Relaxed structures: In3GaAs4

In In3GaAs4, one As atom in 16 (site 4 of 5) was replaced by S or Ge. All runs used one cell of 32 atoms, in which the atoms and the lattice relaxed.

S substituting for As (site 4 of 5) in In3GaAs4 (Amm2), 1 in 16, relaxed in r2SCAN (VASP):
{"group": "Imm2", "cell": {"a": 8.502, "b": 16.985, "c": 12.024}, "sites": [["As", "2a", 0, 0, 0.9835], ["As", "2b", 0, 0.5, 0.0054], ["As", "2b", 0, 0.5, 0.4827], ["As", "4d", 0, 0.2429, 0.9955], ["As", "4d", 0, 0.2568, 0.4962], ["As", "8e", 0.2483, 0.1279, 0.7606], ["As", "8e", 0.25, 0.1211, 0.2492], ["Ga", "4d", 0, 0.1244, 0.8739], ["Ga", "4d", 0, 0.3757, 0.3724], ["In", "4c", 0.2482, 0.5, 0.1369], ["In", "4c", 0.2496, 0.5, 0.6128], ["In", "4d", 0, 0.1267, 0.3761], ["In", "4d", 0, 0.3737, 0.8767], ["In", "8e", 0.2493, 0.2486, 0.1256], ["S", "2a", 0, 0, 0.5061]]}

S substituting for As (site 4 of 5) in In3GaAs4 (Amm2), 1 in 16, relaxed in PBEsol (VASP):
{"group": "Imm2", "cell": {"a": 8.483, "b": 16.927, "c": 11.976}, "sites": [["As", "2a", 0, 0, 0.9831], ["As", "2b", 0, 0.5, 0.0054], ["As", "2b", 0, 0.5, 0.4826], ["As", "4d", 0, 0.2431, 0.9955], ["As", "4d", 0, 0.257, 0.4965], ["As", "8e", 0.2482, 0.1281, 0.7605], ["As", "8e", 0.2498, 0.1208, 0.2494], ["Ga", "4d", 0, 0.1246, 0.8737], ["Ga", "4d", 0, 0.3757, 0.3719], ["In", "4c", 0.2485, 0.5, 0.1367], ["In", "4c", 0.2498, 0.5, 0.6124], ["In", "4d", 0, 0.1264, 0.3767], ["In", "4d", 0, 0.3738, 0.8767], ["In", "8e", 0.249, 0.2484, 0.1256], ["S", "2a", 0, 0, 0.5066]]}

Ge substituting for As (site 4 of 5) in In3GaAs4 (Amm2), 1 in 16, relaxed in r2SCAN (VASP):
{"group": "Imm2", "cell": {"a": 8.415, "b": 16.966, "c": 12.105}, "sites": [["As", "2a", 0, 0, 0.9826], ["As", "2b", 0, 0.5, 0.0077], ["As", "2b", 0, 0.5, 0.4827], ["As", "4d", 0, 0.245, 0.9947], ["As", "4d", 0, 0.2551, 0.4933], ["As", "8e", 0.249, 0.3721, 0.2627], ["As", "8e", 0.2495, 0.1229, 0.2461], ["Ga", "4d", 0, 0.1257, 0.8753], ["Ga", "4d", 0, 0.3745, 0.3764], ["Ge", "2a", 0, 0, 0.5046], ["In", "4c", 0.2446, 0, 0.6386], ["In", "4c", 0.2498, 0.5, 0.6143], ["In", "4d", 0, 0.1228, 0.3769], ["In", "4d", 0, 0.3758, 0.875], ["In", "8e", 0.2488, 0.2497, 0.6245]]}

Ge substituting for As (site 4 of 5) in In3GaAs4 (Amm2), 1 in 16, relaxed in PBEsol (VASP):
{"group": "Imm2", "cell": {"a": 8.395, "b": 16.928, "c": 12.069}, "sites": [["As", "2a", 0, 0, 0.9826], ["As", "2b", 0, 0.5, 0.0081], ["As", "2b", 0, 0.5, 0.4827], ["As", "4d", 0, 0.2451, 0.9949], ["As", "4d", 0, 0.2549, 0.4933], ["As", "8e", 0.249, 0.3721, 0.2626], ["As", "8e", 0.2495, 0.1229, 0.2461], ["Ga", "4d", 0, 0.1258, 0.8752], ["Ga", "4d", 0, 0.3745, 0.3763], ["Ge", "2a", 0, 0, 0.5049], ["In", "4c", 0.2447, 0, 0.6385], ["In", "4c", 0.2499, 0.5, 0.6142], ["In", "4d", 0, 0.1227, 0.3768], ["In", "4d", 0, 0.376, 0.8753], ["In", "8e", 0.2487, 0.2496, 0.6244]]}
